Relaxed structures: PtPd9Au2

In PtPd9Au2, one Pd atom in 18 (site 2 of 4) was replaced by Cu or In. All runs used one cell of 24 atoms, in which the atoms and the lattice relaxed.

PtPd9Au2 (P4/mmm), relaxed in r2SCAN:
{"group": "P4/mmm", "cell": {"a": 3.95, "c": 11.8}, "sites": [["Au", "2h", 0.5, 0.5, 0.3312], ["Pd", "1a", 0, 0, 0], ["Pd", "2e", 0, 0.5, 0.5], ["Pd", "2g", 0, 0, 0.3319], ["Pd", "4i", 0, 0.5, 0.1629], ["Pt", "1c", 0.5, 0.5, 0]]}

PtPd9Au2 (P4/mmm), relaxed in PBEsol:
{"group": "P4/mmm", "cell": {"a": 3.912, "c": 11.732}, "sites": [["Au", "2h", 0.5, 0.5, 0.3315], ["Pd", "1a", 0, 0, 0], ["Pd", "2e", 0, 0.5, 0.5], ["Pd", "2g", 0, 0, 0.3322], ["Pd", "4i", 0, 0.5, 0.1633], ["Pt", "1c", 0.5, 0.5, 0]]}

PtPd9Au2 (P4/mmm), relaxed in HSE06:
{"group": "P4/mmm", "cell": {"a": 3.982, "c": 11.605}, "sites": [["Au", "2h", 0.5, 0.5, 0.3298], ["Pd", "1a", 0, 0, 0], ["Pd", "2e", 0, 0.5, 0.5], ["Pd", "2g", 0, 0, 0.3314], ["Pd", "4i", 0, 0.5, 0.1613], ["Pt", "1c", 0.5, 0.5, 0]]}

Cu substituting for Pd (site 2 of 4) in PtPd9Au2 (P4/mmm), 1 in 18, relaxed in r2SCAN:
{"group": "Fmmm", "cell": {"a": 7.848, "b": 7.916, "c": 23.524}, "sites": [["Au", "16n", 0.2469, 0, 0.4172], ["Cu", "4b", 0, 0, 0.5], ["Pd", "4a", 0, 0, 0], ["Pd", "8c", 0, 0.25, 0.25], ["Pd", "8e", 0.25, 0.25, 0], ["Pd", "8i", 0, 0, 0.1681], ["Pd", "8i", 0, 0, 0.332], ["Pd", "16j", 0.25, 0.25, 0.1676], ["Pd", "16m", 0, 0.2495, 0.4175], ["Pt", "8d", 0.25, 0, 0.25]]}

Cu substituting for Pd (site 2 of 4) in PtPd9Au2 (P4/mmm), 1 in 18, relaxed in PBEsol:
{"group": "Fmmm", "cell": {"a": 7.787, "b": 7.825, "c": 23.396}, "sites": [["Au", "16n", 0.2471, 0, 0.4172], ["Cu", "4b", 0, 0, 0.5], ["Pd", "4a", 0, 0, 0], ["Pd", "8c", 0, 0.25, 0.25], ["Pd", "8e", 0.25, 0.25, 0], ["Pd", "8i", 0, 0, 0.1678], ["Pd", "8i", 0, 0, 0.3322], ["Pd", "16j", 0.25, 0.25, 0.1676], ["Pd", "16m", 0, 0.2496, 0.4174], ["Pt", "8d", 0.25, 0, 0.25]]}

Cu substituting for Pd (site 2 of 4) in PtPd9Au2 (P4/mmm), 1 in 18, relaxed in HSE06 (doubtful: the cells may differ in a second way, such as a distortion that only some of them made, so their differences needn't come from the stated change):
{"group": "Fmmm", "cell": {"a": 7.605, "b": 8.113, "c": 23.731}, "sites": [["Au", "16n", 0.2465, 0, 0.417], ["Cu", "4b", 0, 0, 0.5], ["Pd", "4a", 0, 0, 0], ["Pd", "8c", 0, 0.25, 0.25], ["Pd", "8e", 0.25, 0.25, 0], ["Pd", "8i", 0, 0, 0.1694], ["Pd", "8i", 0, 0, 0.3308], ["Pd", "16j", 0.25, 0.25, 0.1663], ["Pd", "16m", 0, 0.2498, 0.0823], ["Pt", "8d", 0.25, 0, 0.25]]}

In substituting for Pd (site 2 of 4) in PtPd9Au2 (P4/mmm), 1 in 18, relaxed in r2SCAN:
{"group": "Fmmm", "cell": {"a": 7.796, "b": 7.982, "c": 23.949}, "sites": [["Au", "16m", 0, 0.2446, 0.0857], ["In", "4b", 0, 0, 0.5], ["Pd", "4a", 0, 0, 0], ["Pd", "8d", 0.25, 0, 0.25], ["Pd", "8e", 0.25, 0.25, 0], ["Pd", "8i", 0, 0, 0.1694], ["Pd", "8i", 0, 0, 0.3313], ["Pd", "16j", 0.25, 0.25, 0.1693], ["Pd", "16n", 0.2464, 0, 0.4157], ["Pt", "8c", 0, 0.25, 0.25]]}

In substituting for Pd (site 2 of 4) in PtPd9Au2 (P4/mmm), 1 in 18, relaxed in PBEsol:
{"group": "Fmmm", "cell": {"a": 7.764, "b": 7.891, "c": 23.729}, "sites": [["Au", "16m", 0, 0.2452, 0.0856], ["In", "4b", 0, 0, 0.5], ["Pd", "4a", 0, 0, 0], ["Pd", "8d", 0.25, 0, 0.25], ["Pd", "8e", 0.25, 0.25, 0], ["Pd", "8i", 0, 0, 0.1695], ["Pd", "8i", 0, 0, 0.3313], ["Pd", "16j", 0.25, 0.25, 0.1691], ["Pd", "16n", 0.2476, 0, 0.4155], ["Pt", "8c", 0, 0.25, 0.25]]}

In substituting for Pd (site 2 of 4) in PtPd9Au2 (P4/mmm), 1 in 18, relaxed in HSE06 (doubtful: the cells may differ in a second way, such as a distortion that only some of them made, so their differences needn't come from the stated change):
{"group": "Fmmm", "cell": {"a": 7.543, "b": 8.169, "c": 24.203}, "sites": [["Au", "16m", 0, 0.2434, 0.0861], ["In", "4b", 0, 0, 0.5], ["Pd", "4a", 0, 0, 0], ["Pd", "8d", 0.25, 0, 0.25], ["Pd", "8e", 0.25, 0.25, 0], ["Pd", "8i", 0, 0, 0.1689], ["Pd", "8i", 0, 0, 0.3314], ["Pd", "16j", 0.25, 0.25, 0.1705], ["Pd", "16n", 0.2442, 0, 0.4157], ["Pt", "8c", 0, 0.25, 0.25]]}
